Relaxed structures: TiCu

The outermost plane of Ti on both faces of a (001) film of TiCu was replaced by Ni, Zr or W. The film has 8 atoms in its cell. They relaxed, at the in-plane lattice that an earlier step gave it.

A (001) film of TiCu, about 12 Å thick, relaxed in PBE (VASP):
8
Lattice="3.1247 0 0 0 3.1247 0 0 0 23.1263" pbc="T T F"
Ti 1.562 0 6.579
Cu 0 1.562 7.941
Cu 1.562 0 9.241
Ti 0 1.562 10.717
Ti 1.562 0 12.41
Cu 0 1.562 13.886
Cu 1.562 0 15.185
Ti 0 1.562 16.547

A (001) film of TiCu, about 12 Å thick, relaxed in r2SCAN (our DFT code):
8
Lattice="3.1247 0 0 0 3.1247 0 0 0 23.1263" pbc="T T F"
Ti 1.562 0 6.684
Cu 0 1.562 8.003
Cu 1.562 0 9.276
Ti 0 1.562 10.72
Ti 1.562 0 12.406
Cu 0 1.562 13.85
Cu 1.562 0 15.124
Ti 0 1.562 16.442

A (001) film of TiCu, about 12 Å thick, with Ni for the outermost Ti, relaxed in PBE (VASP):
8
Lattice="3.1247 0 0 0 3.1247 0 0 0 22.9503" pbc="T T F"
Ni 1.562 0 6.757
Cu 0 1.562 7.82
Cu 1.562 0 9.154
Ti 0 1.562 10.631
Ti 1.562 0 12.319
Cu 0 1.562 13.797
Cu 1.562 0 15.13
Ni 0 1.562 16.194

A (001) film of TiCu, about 12 Å thick, with Ni for the outermost Ti, relaxed in r2SCAN (our DFT code):
8
Lattice="3.1247 0 0 0 3.1247 0 0 0 22.9503" pbc="T T F"
Ni 1.562 0 6.879
Cu 0 1.562 7.888
Cu 1.562 0 9.205
Ti 0 1.562 10.639
Ti 1.562 0 12.311
Cu 0 1.562 13.745
Cu 1.562 0 15.063
Ni 0 1.562 16.071

A (001) film of TiCu, about 12 Å thick, with Zr for the outermost Ti, spin-polarized, relaxed in PBE (VASP):
8
Lattice="3.1247 0 0 0 3.1247 0 0 0 22.9503" pbc="T T F"
Zr 1.562 0 6.236
Cu 0 1.562 7.881
Cu 1.562 0 9.141
Ti 0 1.562 10.631
Ti 1.562 0 12.32
Cu 0 1.562 13.81
Cu 1.562 0 15.069
Zr 0 1.562 16.714

A (001) film of TiCu, about 12 Å thick, with W for the outermost Ti, relaxed in PBE (VASP):
8
Lattice="3.1247 0 0 0 3.1247 0 0 0 22.9503" pbc="T T F"
W 1.562 0 6.422
Cu 0 1.562 7.837
Cu 1.562 0 9.117
Ti 0 1.562 10.641
Ti 1.562 0 12.309
Cu 0 1.562 13.833
Cu 1.562 0 15.113
W 0 1.562 16.529

A (001) film of TiCu, about 12 Å thick, with W for the outermost Ti, relaxed in r2SCAN (our DFT code):
8
Lattice="3.1247 0 0 0 3.1247 0 0 0 22.9503" pbc="T T F"
W 1.562 0 6.53
Cu 0 1.562 7.911
Cu 1.562 0 9.155
Ti 0 1.562 10.649
Ti 1.562 0 12.301
Cu 0 1.562 13.795
Cu 1.562 0 15.04
W 0 1.562 16.42
